WMo2Al (P42/mmc)

The starting structure is a calculated one from the Open Quantum Materials Database.

Structure relaxed by r2SCAN in our DFT code. Relaxed separately: PBEsol (our DFT code).

Computing times, on virtual CPUs of a shared AMD EPYC server
Method | k-points | One run
r2SCAN (our DFT code) | 7×7×7 | 33 s on 1 CPU
r2SCAN (VASP) | 7×7×7 | not given
PBEsol (our DFT code) | 7×7×7 | 14 s on 1 CPU
r2SCAN+SOC (our DFT code) | 7×7×7 | 73 s on 1 CPU
r2SCAN-L (VASP) | 7×7×7 | not given
HSE06 (our DFT code) | 6×6×6 | 44 s on 4 CPUs
PBEsol+DMFT (w2dynamics) | 8×8×8 | not given
One run is the wall time to compute the 8-atom cell from scratch, at fixed geometry with those k-points, plus any analysis of its bands, orbitals and charges, which differs between methods. DMFT's k-points and times are for primitive cells, which can have fewer atoms, and one run covers its bands and all the iterations of its loop.

The resistivity is only the part that phonons cause in a perfect, ordered crystal, by the Boltzmann equation with harmonic phonons and no thermal expansion. In tests, half of 74 compounds measured 1.1 to 2 times r2SCAN's value, or 1.2 to 2.1 times PBEsol's, in part from their defects. A quarter measured more, carbides often several times as much, and a few about a third less than was computed. Spin-orbit coupling is left out, and can matter with W: in tests with Ta, W, Re, Ir and Pt, leaving it out put the resistivity 4 to 36% low. The mean over directions is the inverse of the mean conductivity, and is near a polycrystal's value.

Property | r2SCAN | PBEsol
Formation energy (eV/atom) | −0.202 | −0.189
Volume per atom (Å³) | 15.20 | 14.99
Resistivity from phonons at 300 K (mean over directions), in μΩ cm | n/a | 20.0
Bulk modulus (GPa) | n/a | 249

It has no band gap in r2SCAN, and the states at the Fermi level are mainly Mo d and W d. It has none in HSE06 either. The force field EAM disagrees on the volume per atom, giving 16.54 Å³. Dynamical mean-field theory (PBEsol+DMFT in w2dynamics; U = 3.2 eV and J = 0.53 eV on Mo d) describes the paramagnet at 600 K. Such results depend on U and J. The paramagnet is a Fermi liquid. It has a mass enhancement of 1.1 and no large unscreened d moment.

At 0 K, PBEsol finds no imaginary vibration in a supercell of 144 atoms.

The crystal is tetragonal (P42/mmc). Its primitive cell in JSON:
{"lattice_angstrom": [[4.9328, 0.0, 0.0], [0.0, 4.9328, 0.0], [0.0, 0.0, 4.9973]], "species": ["Al", "Al", "Mo", "Mo", "Mo", "Mo", "W", "W"], "fractional": [[0.0, 0.5, 0.0], [0.5, 0.0, 0.5], [0.2497, 0.5, 0.5], [0.7503, 0.5, 0.5], [0.5, 0.2497, 0.0], [0.5, 0.7503, 0.0], [0.0, 0.0, 0.25], [0.0, 0.0, 0.75]]}